Relaxed structures: Mn2CoAl

In Mn2CoAl, every Al atom was replaced by Ga or In. Each began in the structure of Mn2CoAl, and the atoms and the lattice relaxed within its symmetry.

Mn2CoAl (P4mm), spin-polarized, relaxed in HSE06 (our DFT code) (doubtful):
{"group": "P4mm", "cell": {"a": 2.992, "c": 6.73}, "sites": [["Al", "1b", 0.5, 0.5, 0.6856], ["Co", "1a", 0, 0, 0.4952], ["Mn", "1a", 0, 0, 0.9688], ["Mn", "1b", 0.5, 0.5, 0.2775]]}

Mn2CoGa (P4mm), spin-polarized, relaxed in PBEsol (our DFT code) (doubtful):
{"group": "P4mm", "cell": {"a": 2.844, "c": 5.616}, "sites": [["Co", "1a", 0, 0, 0.4761], ["Ga", "1b", 0.5, 0.5, 0.7238], ["Mn", "1a", 0, 0, 0.0008], ["Mn", "1b", 0.5, 0.5, 0.2264]]}

Mn2CoGa (P4mm), spin-polarized, relaxed in HSE06 (our DFT code) (doubtful):
{"group": "P4mm", "cell": {"a": 3.0, "c": 6.738}, "sites": [["Co", "1a", 0, 0, 0.4933], ["Ga", "1b", 0.5, 0.5, 0.6893], ["Mn", "1a", 0, 0, 0.9688], ["Mn", "1b", 0.5, 0.5, 0.2757]]}

Mn2CoIn (P4mm), spin-polarized, relaxed in PBEsol (our DFT code) (doubtful):
{"group": "P4mm", "cell": {"a": 2.93, "c": 6.086}, "sites": [["Co", "1a", 0, 0, 0.4485], ["In", "1b", 0.5, 0.5, 0.724], ["Mn", "1a", 0, 0, 0.0259], ["Mn", "1b", 0.5, 0.5, 0.2287]]}

Mn2CoIn (P4mm), spin-polarized, relaxed in AM05 (VASP) (doubtful):
{"group": "P4mm", "cell": {"a": 3.021, "c": 5.793}, "sites": [["Co", "1a", 0, 0, 0.4409], ["In", "1b", 0.5, 0.5, 0.7269], ["Mn", "1a", 0, 0, 0.0271], ["Mn", "1b", 0.5, 0.5, 0.2322]]}

Mn2CoIn (P4mm), spin-polarized, relaxed in HSE06 (our DFT code) (doubtful: it relaxed to a cell whose proportions differ from the given one's by over 8%):
{"group": "P4mm", "cell": {"a": 3.127, "c": 6.951}, "sites": [["Co", "1a", 0, 0, 0.4601], ["In", "1b", 0.5, 0.5, 0.6971], ["Mn", "1a", 0, 0, 0.9968], ["Mn", "1b", 0.5, 0.5, 0.2731]]}

Mn2CoGa (P4mm), held on the lattice of Mn2CoAl, spin-polarized, relaxed in r2SCAN (our DFT code):
{"group": "P4mm", "cell": {"a": 2.956, "c": 5.907}, "sites": [["Co", "1a", 0, 0, 0.4841], ["Ga", "1b", 0.5, 0.5, 0.71], ["Mn", "1a", 0, 0, 0.9803], ["Mn", "1b", 0.5, 0.5, 0.2527]]}

Mn2CoGa (P4mm), held on the lattice of Mn2CoAl, spin-polarized, relaxed in PBEsol (our DFT code) (doubtful):
{"group": "P4mm", "cell": {"a": 2.824, "c": 5.642}, "sites": [["Co", "1a", 0, 0, 0.4757], ["Ga", "1b", 0.5, 0.5, 0.7242], ["Mn", "1a", 0, 0, 0.0011], ["Mn", "1b", 0.5, 0.5, 0.2262]]}

Mn2CoGa (P4mm), held on the lattice of Mn2CoAl, spin-polarized, relaxed in AM05 (VASP) (doubtful):
{"group": "P4mm", "cell": {"a": 2.816, "c": 5.641}, "sites": [["Co", "1a", 0, 0, 0.4753], ["Ga", "1b", 0.5, 0.5, 0.7244], ["Mn", "1a", 0, 0, 0.0017], ["Mn", "1b", 0.5, 0.5, 0.2257]]}

Mn2CoGa (P4mm), held on the lattice of Mn2CoAl, spin-polarized, relaxed in HSE06 (our DFT code) (doubtful):
{"group": "P4mm", "cell": {"a": 2.993, "c": 6.726}, "sites": [["Co", "1a", 0, 0, 0.4931], ["Ga", "1b", 0.5, 0.5, 0.6896], ["Mn", "1a", 0, 0, 0.969], ["Mn", "1b", 0.5, 0.5, 0.2754]]}
